Computed properties of Fe5Rh3 (Im-3m)

The starting structure is a calculated one, made by putting other elements into a structure from the Materials Project or the Crystallography Open Database and relaxing it with the learned potential PET-OMat.

PBEsol: plane-wave DFT (VASP), gave the structure
HSE06: hybrid DFT (our DFT code), at the PBEsol geometry

Computing times, on virtual CPUs of a shared AMD EPYC server
Method | k-points | One run
PBEsol (VASP) | 9×9×9 | not given
TM (VASP) | 9×9×9 | not given
r2SCAN (our DFT code) | 9×9×9 | 35 s on 1 CPU
HSE06 (our DFT code) | 7×7×7 | 33 s on 12 CPUs
PBEsol+DMFT (w2dynamics) | 10×10×10 | not given
One run is the wall time to compute the 8-atom cell from scratch, at fixed geometry with those k-points, plus any analysis of its bands, orbitals and charges, which differs between methods. DMFT's k-points and times are for primitive cells, which can have fewer atoms, and one run covers its bands and all the iterations of its loop.

The orbital moments come from the runs for the magnetic anisotropy, which add spin-orbit coupling to each method's collinear density on a finer k-mesh than the one listed (in the first method, 11×11×11), with the spins along a cube axis. The element is Fe. Such a moment is a mean over its atoms, is positive along an atom's spin, and counts only what lies near the atom, in a way that differs between programs. In tests, PBEsol's were about right for Ni, but 25 to 40% below the measured ones for Fe and Co. HSE06 tends to make a metal's bands too wide and its moments too large, so a GGA is often nearer to measurement. Bulk Fe5Rh3 was computed with parallel spins. At its relaxed geometry under PBEsol, one antiparallel start ends about 170 meV per magnetic atom higher, and no other order was tried.

The crystal is cubic (Im-3m). Its primitive cell in POSCAR format:
Fe5Rh3
1.0
-2.9358 2.9358 2.9358
2.9358 -2.9358 2.9358
2.9358 2.9358 -2.9358
Fe Rh
5 3
Direct
0 0 0
0.5 0.5 0.5
0.5 0 0
0 0 0.5
0 0.5 0
0 0.5 0.5
0.5 0 0.5
0.5 0.5 0

Formation energy (eV/atom): PBEsol gives 0.022
Spin moment per atom (μB): PBEsol gives 2.23, HSE06 gives 2.38
Volume per atom (Å³): PBEsol gives 12.65
Orbital moment of the most magnetic element (μB): PBEsol gives 0.064

It has no band gap in PBEsol, and the states at the Fermi level are mainly Fe d and Rh d. It has none in HSE06 either. r2SCAN in our DFT code disagrees on the formation energy, giving −0.210 eV/atom. Dynamical mean-field theory (PBEsol+DMFT in w2dynamics; U = 6.6 eV and J = 0.82 eV on Fe d; U = 4.5 eV and J = 0.67 eV on Rh d) describes the paramagnet at 600 K. Such results depend on U and J. The paramagnet is a bad metal, in which d electrons of Fe scatter too strongly to form quasiparticles, so it has no mass enhancement. It has unscreened d moments of up to 2.6 μB.

At 0 K, PBEsol in our DFT code finds no imaginary vibration at the zone centre. In PBEsol it is unstable against its elements.